Relaxed structures: MgGePAs

In MgGePAs, a fraction x of the Ge atoms was replaced by Pb. Every composition used one cell of 8 atoms with 2 of these sites, and the atoms and the lattice relaxed.

MgGePAs (I212121), relaxed in vdW-DF2 (VASP):
{"group": "I2_12_12_1", "cell": {"a": 5.924, "b": 6.013, "c": 11.447}, "sites": [["As", "4a", 0.2399, 0.5, 0.25], ["Ge", "4c", 0, 0.25, 0.1218], ["Mg", "4c", 0, 0.25, 0.6159], ["P", "4b", 0.25, 0.025, 0]]}

Mg2PbGeP2As2 (C2), relaxed in PBEsol (our DFT code):
{"group": "C2", "cell": {"a": 8.358, "b": 11.506, "c": 5.878, "beta": 134.23}, "sites": [["As", "4c", 0.2249, 0.4907, 0.4772], ["Ge", "2a", 0, 0.3721, 0], ["Mg", "2a", 0, 0.8676, 0], ["Mg", "2b", 0, 0.6372, 0.5], ["P", "4c", 0.2336, 0.2587, 0.0032], ["Pb", "2b", 0, 0.1242, 0.5]]}

Mg2PbGeP2As2 (C2), relaxed in LDA (VASP):
{"group": "C2", "cell": {"a": 8.294, "b": 11.428, "c": 5.833, "beta": 134.26}, "sites": [["As", "4c", 0.2254, 0.4908, 0.4782], ["Ge", "2a", 0, 0.3721, 0], ["Mg", "2a", 0, 0.8678, 0], ["Mg", "2b", 0, 0.6365, 0.5], ["P", "4c", 0.2348, 0.2587, 0.0045], ["Pb", "2b", 0, 0.1245, 0.5]]}

Mg2PbGeP2As2 (C2), relaxed in vdW-DF2 (VASP):
{"group": "C2", "cell": {"a": 8.554, "b": 12.09, "c": 6.035, "beta": 134.31}, "sites": [["As", "4c", 0.2237, 0.4907, 0.4852], ["Ge", "2a", 0, 0.3714, 0], ["Mg", "2a", 0, 0.8677, 0], ["Mg", "2b", 0, 0.6372, 0.5], ["P", "4c", 0.2437, 0.2588, 0.0148], ["Pb", "2b", 0, 0.1248, 0.5]]}

MgPbPAs (I212121), relaxed in LDA (VASP):
{"group": "I2_12_12_1", "cell": {"a": 5.918, "b": 6.051, "c": 12.006}, "sites": [["As", "4a", 0.2256, 0.5, 0.75], ["Mg", "4c", 0, 0.25, 0.6148], ["P", "4b", 0.25, 0.0025, 0.5], ["Pb", "4c", 0, 0.25, 0.1253]]}
